Computed properties of BaZnCd3 (I4mm)

BaZnCd3 was derived from BaZnIn3 (I4mm) by replacing In by Cd.

How was it computed?
r2SCAN: meta-GGA DFT (our DFT code), gave the structure
HSE06: hybrid DFT (our DFT code), relaxed for itself
PBEsol: plane-wave DFT (our DFT code), relaxed for itself
PET-OMat-S: machine-learned potential, relaxed for itself

Computing times, on virtual CPUs of a shared AMD EPYC server
Method | k-points | One run
r2SCAN (our DFT code) | 9×9×9 | 90 s on 1 CPU
PBEsol (our DFT code) | 9×9×9 | 53 s on 1 CPU
MS1 (VASP) | 9×9×9 | not given
r2SCAN+SOC (our DFT code) | 9×9×9 | 1.7 min on 2 CPUs
HSE06 (our DFT code) | 7×7×7 | 70 s on 6 CPUs
HISS (our DFT code) | 7×7×7 | 55 s on 6 CPUs
PET-OMat-S | n/a | under 1 s on 1 CPU
One run is the wall time to compute the 5-atom cell from scratch, at fixed geometry with those k-points, plus any analysis of its bands, orbitals and charges, which differs between methods.

HSE06 tends to make a metal's bands too wide and its moments too large, so a GGA is often nearer to measurement. The density of states is a broadened average over interpolated bands, and can be 20% or more from the value at the Fermi level itself.

What does the calculation predict?
Formation energy (eV/atom): r2SCAN gives −0.272, HSE06 gives −0.245, PBEsol gives −0.234, PET-OMat-S gives −0.256
Volume per atom (Å³): r2SCAN gives 26.67, HSE06 gives 27.50, PBEsol gives 25.57, PET-OMat-S gives 27.71
Bulk modulus (GPa): HSE06 gives 36, PBEsol gives 44, PET-OMat-S gives 33
Density of states at E_F (states/eV per atom): r2SCAN gives 0.65, HSE06 gives 0.60, PBEsol gives 0.68
Shear modulus (GPa): PBEsol gives 14, PET-OMat-S gives 10
Debye temperature from elasticity (K): PBEsol gives 163, PET-OMat-S gives 136
Highest phonon at Γ (cm⁻¹): r2SCAN gives 129, HSE06 gives 127, PBEsol gives 142, PET-OMat-S gives 125

It has no band gap in r2SCAN. It has none in HSE06 or HISS either.

What is known of its stability?
At 0 K, r2SCAN finds no imaginary vibration at the zone centre.

Where are the atoms?
The crystal is tetragonal (I4mm). Its primitive cell in POSCAR format:
BaZnCd3
1.0
0 -4.708 0
-4.708 0 0
2.354 -2.354 -6.0171
Zn Cd Ba
1 3 1
Direct
0.3837 0.6163 0.2326
0.6142 0.3858 0.7716
0.7604 0.7396 0.4792
0.2604 0.2396 0.4792
0.0006 0.9994 0.9987